Monoclinic Au8Ag2InSn from first principles

This crystal was built from Au4AgIn (C2/m) by replacing 50% of the In by Sn in an ordered pattern.

We optimised the atoms and lattice with plane-wave r2SCAN in VASP, keeping the symmetry. For comparison we relaxed it with PBEsol (VASP) and the machine-learned potential PET-MAD-S 1.6.

Computing times, on virtual CPUs of a shared Intel Xeon server
Method | k-points | One run
r2SCAN (VASP) | 6×5×5 | not given
r2SCAN (GPAW) | 6×5×5 | 5.6 min on 8 CPUs
PBEsol (VASP) | 6×5×5 | not given
rSCAN (VASP) | 6×5×5 | not given
PET-MAD-S 1.6 | n/a | under 1 s on 1 CPU
One run is the wall time to compute the 12-atom cell from scratch, at fixed geometry with those k-points, plus any analysis of its bands, orbitals and charges, which differs between methods.

The density of states is a broadened average over interpolated bands, and can be 20% or more from the value at the Fermi level itself.

Method | Formation energy (eV/atom) | Volume per atom (Å³) | Bulk modulus (GPa) | Density of states within 0.4 eV of E_F (states/eV per atom)
r2SCAN | −0.074 | 18.28 | n/a | 0.27
PBEsol | −0.090 | 17.68 | n/a | 0.28
PET-MAD-S 1.6 | −0.051 | 18.47 | 101 | n/a

It has no band gap in r2SCAN.

At 0 K, PET-MAD-S 1.6 finds no imaginary vibration in a supercell of 24 atoms.

The crystal is monoclinic (C2/m). Its primitive cell in POSCAR format:
Au8Ag2InSn
1.0
5.1223 0 -0.0689
-0.9691 -4.4248 -4.8249
-0.9691 4.4248 -4.8249
Ag Sn In Au
2 1 1 8
Direct
0.9964 0.0003 0.0003
0.5036 0.4997 0.4997
0.25 0.75 0.75
0.75 0.25 0.25
0.4994 0.1684 0.8349
0.0006 0.6651 0.3316
0.4994 0.8349 0.1684
0.0006 0.3316 0.6651
0.25 0.0867 0.4133
0.75 0.5837 0.9163
0.25 0.4133 0.0867
0.75 0.9163 0.5837